Relaxed structures: Ca

Superlattices of Ca and Sr were built with (110) interfaces. Each has n planes of Ca and then n of Sr, and n was varied. Each stands free: its atoms and lattice relaxed, so the two kinds of layer share one in-plane lattice. The two pure crystals are given unstrained, in the same structure.

Ca (Fm-3m), relaxed in revPBE+D3(BJ) (CP2K):
{"group": "Fm-3m", "cell": {"a": 5.434}, "sites": [["Ca", "4a", 0, 0, 0]]}

SrCa (P4/mmm), 1 + 1 superlattice, relaxed in PBEsol (VASP):
{"group": "P4/mmm", "cell": {"a": 4.01, "c": 5.755}, "sites": [["Ca", "1d", 0.5, 0.5, 0.5], ["Sr", "1a", 0, 0, 0]]}

SrCa (P4/mmm), 1 + 1 superlattice, relaxed in revPBE+D3(BJ) (CP2K):
{"group": "P4/mmm", "cell": {"a": 4.026, "c": 5.732}, "sites": [["Ca", "1d", 0.5, 0.5, 0.5], ["Sr", "1a", 0, 0, 0]]}

SrCa (Pmmn), 2 + 2 superlattice, relaxed in PBEsol (VASP):
{"group": "Pmmn", "origin": 2, "cell": {"a": 4.102, "b": 5.472, "c": 8.177}, "sites": [["Ca", "2a", 0.25, 0.25, 0.6161], ["Sr", "2a", 0.25, 0.25, 0.1346]]}

SrCa (Pmmn), 2 + 2 superlattice, relaxed in revPBE+D3(BJ) (CP2K):
{"group": "Pmmn", "origin": 2, "cell": {"a": 4.101, "b": 5.48, "c": 8.219}, "sites": [["Ca", "2a", 0.25, 0.25, 0.6156], ["Sr", "2a", 0.25, 0.25, 0.1354]]}

SrCa (Pmmm), 3 + 3 superlattice, relaxed in PBEsol (VASP):
{"group": "Pmmm", "cell": {"a": 4.119, "b": 5.39, "c": 12.402}, "sites": [["Ca", "1c", 0, 0, 0.5], ["Ca", "2t", 0.5, 0.5, 0.346], ["Sr", "1f", 0.5, 0.5, 0], ["Sr", "2q", 0, 0, 0.1795]]}

SrCa (Pmmm), 3 + 3 superlattice, relaxed in revPBE+D3(BJ) (CP2K):
{"group": "Pmmm", "cell": {"a": 4.123, "b": 5.376, "c": 12.503}, "sites": [["Ca", "1c", 0, 0, 0.5], ["Ca", "2t", 0.5, 0.5, 0.3473], ["Sr", "1f", 0.5, 0.5, 0], ["Sr", "2q", 0, 0, 0.1811]]}

Sr (Fm-3m), relaxed in revPBE+D3(BJ) (CP2K):
{"group": "Fm-3m", "cell": {"a": 5.966}, "sites": [["Sr", "4a", 0, 0, 0]]}
